NbTa2Mo3 (Cmm2)

This crystal was built from TiTa2Mo3 (Cmm2; itself made from Mo by substitution) by replacing Ti by Nb.

Structure relaxed by r2SCAN in a DFT program. Relaxed separately: PBEsol.

Computing times, on virtual CPUs of a shared AMD EPYC server
Method | k-points | One run
r2SCAN | 14×14×3 | 58 s on 1 CPU
PBEsol | 14×14×3 | 68 s on 1 CPU
r2SCAN+SOC | 14×14×3 | 97 s on 2 CPUs
One run is the wall time to compute the 6-atom cell from scratch, at fixed geometry with those k-points, plus any analysis of its bands, orbitals and charges, which differs between methods.

The plasma energy is the unscreened one, from the bands' slopes on the Fermi surface, which was sampled on a fine grid of its own, and not on the k-mesh. It is not the plasmon's energy, which is shifted by transitions between bands. Among metals that have been measured, Drude fits to optical data mostly come within 10% of such values for simple and noble metals. They are up to about 40% lower for transition metals and their compounds, and lower still for strongly correlated ones. The mean over directions is a root mean square. Spin-orbit coupling can matter with Ta: in tests on metals with 5d elements, it lowered the plasma energy by 5% typically and 17% at most. The resistivity is only the part that phonons cause in a perfect, ordered crystal, by the Boltzmann equation with harmonic phonons and no thermal expansion. In tests, half of 74 compounds measured 1.1 to 2 times r2SCAN's value, or 1.2 to 2.1 times PBEsol's, in part from their defects. A quarter measured more, carbides often several times as much, and a few about a third less than was computed. Spin-orbit coupling is left out, and can matter with Ta: in tests with Ta, W, Re, Ir and Pt, leaving it out put the resistivity 4 to 36% low. The mean over directions is the inverse of the mean conductivity, and is near a polycrystal's value.

The crystal is orthorhombic (Cmm2). Its primitive cell in POSCAR format:
NbTa2Mo3
1.0
1.6004 -2.3003 0
1.6004 2.3003 0
0 0 13.6413
Nb Mo Ta
1 3 2
Direct
0 0 0.0091
0.5 0.5 0.4921
0 0 0.3336
0.5 0.5 0.1754
0.5 0.5 0.8325
0 0 0.6574

At 0 K, r2SCAN finds no imaginary vibration in a supercell of 300 atoms.

Formation energy (eV/atom): r2SCAN gives −0.043, PBEsol gives −0.046
Volume per atom (Å³): r2SCAN gives 16.74, PBEsol gives 16.38
Resistivity from phonons at 300 K (mean over directions), in μΩ cm: r2SCAN gives 11.0, PBEsol gives 8.8
Drude plasma energy (mean over directions), in eV: r2SCAN gives 6.95, PBEsol gives 7.06

It has no band gap in r2SCAN, and the states at the Fermi level are mainly Ta d and Mo d.